Relaxed structures: In2Ga3Al3N8

In In2Ga3Al3N8, one Al atom in 6 (site 2 of 3) was replaced by Mn or Ge. All runs used one cell of 32 atoms, in which the atoms and the lattice relaxed.

In2Ga3Al3N8 (Pm), relaxed in PBEsol (VASP):
{"group": "Pm", "cell": {"a": 7.697, "b": 3.23, "c": 7.721, "beta": 93.34}, "sites": [["Al", "1a", 0.4269, 0, 0.0925], ["Al", "1b", 0.1659, 0.5, 0.3273], ["Al", "1b", 0.6673, 0.5, 0.84], ["Ga", "1a", 0.8286, 0, 0.1706], ["Ga", "1a", 0.9056, 0, 0.5735], ["Ga", "1b", 0.5842, 0.5, 0.4118], ["In", "1a", 0.3405, 0, 0.6633], ["In", "1b", 0.0813, 0.5, 0.9228], ["N", "1a", 0.0257, 0, 0.3483], ["N", "1a", 0.0886, 0, 0.7523], ["N", "1a", 0.5368, 0, 0.8737], ["N", "1a", 0.6067, 0, 0.2736], ["N", "1b", 0.2918, 0.5, 0.118], ["N", "1b", 0.3541, 0.5, 0.4925], ["N", "1b", 0.761, 0.5, 0.6096], ["N", "1b", 0.835, 0.5, 0.0303]]}

Mn substituting for Al (site 2 of 3) in In2Ga3Al3N8 (Pm), 1 in 6, spin-polarized, relaxed in PBEsol (VASP):
32
Lattice="0 -6.5006 0 7.6351 0 0.0025 -0.4689 3.2503 7.7644" pbc="T T T"
N 6.378 -4.875 0.254
N 6.309 -1.625 0.304
Al 3.212 -3.25 0.715
Al 3.212 0 0.715
N 2.171 -4.875 0.926
N 2.155 -1.625 0.902
Ga 6.24 -3.271 1.351
Ga 6.24 0.021 1.351
N 4.484 -3.244 2.127
N 4.484 -0.006 2.127
Al 1.11 -4.875 2.54
Al 1.116 -1.625 2.536
N 0.043 -3.247 2.703
N 0.043 -0.004 2.703
Ga 4.258 -4.875 3.168
Ga 4.269 -1.625 3.197
N 2.467 -4.875 3.833
N 2.468 -1.625 3.834
Ga 6.647 -3.25 4.445
Ga 6.647 0 4.445
N 5.539 1.625 4.642
N 5.534 -1.625 4.731
In 2.311 -3.254 5.148
In 2.311 0.004 5.148
N 0.325 -3.254 5.847
N 0.325 0.004 5.847
Al 4.731 -1.625 6.525
Mn 4.713 1.625 6.527
N 3.698 -3.192 6.804
N 3.698 -0.058 6.804
In 0.206 -1.625 7.154
In 0.151 1.625 7.151

Ge substituting for Al (site 2 of 3) in In2Ga3Al3N8 (Pm), 1 in 6, relaxed in PBEsol (VASP):
32
Lattice="0 -6.4743 0 7.7409 0 0.038 -0.4398 3.2372 7.7407" pbc="T T T"
N 6.453 -4.856 0.255
N 6.452 -1.619 0.256
Al 3.266 -3.237 0.762
Al 3.266 0 0.762
N 2.229 -4.856 0.937
N 2.226 -1.619 0.932
Ga 6.345 -3.258 1.355
Ga 6.345 0.02 1.355
N 4.586 -3.237 2.146
N 4.586 0 2.146
Al 1.14 -4.856 2.54
Al 1.144 -1.619 2.533
N 0.04 -3.236 2.685
N 0.04 -0.001 2.685
Ga 4.308 -4.856 3.203
Ga 4.337 -1.619 3.213
N 2.507 -4.856 3.828
N 2.519 -1.619 3.809
Ga 6.764 -3.219 4.47
Ga 6.764 -0.018 4.47
N 5.611 -1.619 4.741
N 5.605 1.619 4.751
In 2.317 -3.228 5.143
In 2.317 -0.009 5.143
N 0.329 -3.237 5.823
N 0.329 0 5.823
Al 4.827 -1.619 6.519
Ge 4.801 1.619 6.532
N 3.78 -3.242 6.785
N 3.78 0.005 6.785
In 0.259 1.619 7.143
In 0.248 -1.619 7.151
